Tetragonal Sr2MnSbO6 from first principles

The starting structure is Materials Project mp-548149.

VASP relaxed the atoms and the lattice in PBE+U, with PBE PAW potentials (O, Mn_pv, Sr_sv, Sb), a 520 eV cutoff, Gaussian smearing of 0.05 eV, U = 3.9 eV on Mn d and 6×6×6 k-points along the computed cell's own vectors. r2SCAN was run once at that geometry, with no U, from the same starting spins. The spins are collinear and spin–orbit coupling is left out, so no moment has an orbital part. An atom's moment is the part within a sphere round it, so the atoms' moments needn't add up to the cell's. In a test, such moments on V to Ni lay typically 0.2 to 0.4 μB from measured ordered moments. In a test, a search of spin orders like the one below ended with antiparallel spins for three in four known antiferromagnets, and with parallel ones for seven in eight ferromagnets.

Computing times, on virtual CPUs of a shared server
Method | k-points | Work | Runs | Total CPU time
PBE+U (VASP) | 6×6×6 | 1 cell of 10 atoms, relaxed | 6 | 2.8 h
r2SCAN (VASP) | 6×6×6 | 1 cell of 10 atoms, fixed geometry | 1 | 17 min
A total includes any relaxation, mostly from another method's geometry, and further runs for band edges, spin states, other properties or references, whose cells and meshes can differ.

A machine-learned potential finds that the relaxed structure, once disturbed, distorts and gains about 20 meV per atom or more. The PBE+U formation energy is against the pure elements, each relaxed by the same method but with no U on Mn. It includes the fitted corrections of Wang et al. (2021) that the Materials Project uses: −0.687 eV for each O and −1.668 eV for each Mn. In a test on known compounds, such values lay typically 0.05 eV per atom from measured enthalpies, and over 0.18 in one case of ten. It doesn't show whether the crystal is stable against other compounds.

The crystal is tetragonal (I4/mmm). Its 10-atom cell in POSCAR format:
Sr2MnSbO6
1.0
-2.7974 2.7974 4.1562
2.7974 -2.7974 4.1562
2.7974 2.7974 -4.1562
O Mn Sr Sb
6 1 2 1
Direct
0.4952 0.4952 0
0.5121 0.0047 0
0.0047 0.0047 0.4925
0.0047 0.5121 0
0.0216 0.0216 0
0.5121 0.5121 0.5075
0.7584 0.7584 0
0.0084 0.5084 0.5
0.5084 0.0084 0.5
0.2584 0.2584 0

Spin moments in μB, in the same order of atoms:
PBE+U: 0.00 0.00 0.00 0.00 0.00 0.00 3.83 0.00 0.00 0.03
r2SCAN: 0.02 0.02 0.02 0.02 0.02 0.02 3.70 0.00 0.00 0.05

Property | Method and value
Net spin moment of the 10-atom cell | PBE+U gives 4.00 μB, r2SCAN gives 4.00 μB
Formation energy | PBE+U gives −2.568 eV/atom
Volume | PBE+U gives 13.01 Å³ per atom

In PBE+U the state given has parallel spins, and a gap at the computed k-points. Its spins started with sizes of 5 μB on Mn. The crystal was first relaxed from a start with parallel spins, and two other patterns of signs were then tried at that geometry. The first state is the one given. The nearest other had antiparallel spins that cancel, and lay 19 meV per atom of Mn above it. An order that wasn't tried may lie lower. The relaxation kept the symmetry of the atoms and their starting spins. Any distortions of under 0.02 Å were then averaged out. The crystal started in the space group I4mm and ended in I4/mmm.